Relaxed structures: Ag5Pb2O6

The amount of In in Ag5Pb2O6 was varied, by putting it in place of one Pb atom in cells of 39 and 26 atoms. In each cell the atoms and the lattice relaxed.

In substituting for Pb in Ag5Pb2O6 (P-31m), 16.7% In, relaxed in r2SCAN (VASP):
{"group": "R32", "cell": {"a": 10.258, "c": 19.323}, "sites": [["Ag", "9d", 0, 0.8326, 0], ["Ag", "18f", 0.0011, 0.3319, 0.0755], ["Ag", "18f", 0.0012, 0.8346, 0.3345], ["In", "3b", 0, 0, 0.5], ["O", "18f", 0.0796, 0.8716, 0.8965], ["O", "18f", 0.0818, 0.8778, 0.5631], ["O", "18f", 0.0823, 0.8739, 0.2313], ["Pb", "6c", 0, 0, 0.1675], ["Pb", "9e", 0, 0.6721, 0.5]]}

In substituting for Pb in Ag5Pb2O6 (P-31m), 16.7% In, relaxed in PBEsol (VASP):
{"group": "R32", "cell": {"a": 10.189, "c": 19.194}, "sites": [["Ag", "9d", 0, 0.8326, 0], ["Ag", "18f", 0.0011, 0.3359, 0.7404], ["Ag", "18f", 0.0013, 0.8347, 0.3344], ["In", "3b", 0, 0, 0.5], ["O", "18f", 0.082, 0.873, 0.8974], ["O", "18f", 0.0835, 0.879, 0.5638], ["O", "18f", 0.0845, 0.875, 0.2321], ["Pb", "6c", 0, 0, 0.1674], ["Pb", "9e", 0, 0.6719, 0.5]]}

In substituting for Pb in Ag5Pb2O6 (P-31m), 25% In, relaxed in r2SCAN (VASP):
{"group": "P312", "cell": {"a": 5.904, "c": 12.863}, "sites": [["Ag", "2h", "1/3", "2/3", 0.1277], ["Ag", "2h", "1/3", "2/3", 0.3531], ["Ag", "6l", 0.3327, 0.1634, 0.2477], ["In", "1a", 0, 0, 0], ["O", "6l", 0.3302, 0.0451, 0.906], ["O", "6l", 0.3333, 0.0436, 0.4035], ["Pb", "1b", 0, 0, 0.5], ["Pb", "1e", "2/3", "1/3", 0], ["Pb", "1f", "2/3", "1/3", 0.5]]}

In substituting for Pb in Ag5Pb2O6 (P-31m), 25% In, relaxed in PBEsol (VASP):
{"group": "P312", "cell": {"a": 5.864, "c": 12.774}, "sites": [["Ag", "2h", "1/3", "2/3", 0.1271], ["Ag", "2h", "1/3", "2/3", 0.348], ["Ag", "6l", 0.3326, 0.1644, 0.2481], ["In", "1a", 0, 0, 0], ["O", "6l", 0.3291, 0.0419, 0.9049], ["O", "6l", 0.3334, 0.0398, 0.4024], ["Pb", "1b", 0, 0, 0.5], ["Pb", "1e", "2/3", "1/3", 0], ["Pb", "1f", "2/3", "1/3", 0.5]]}
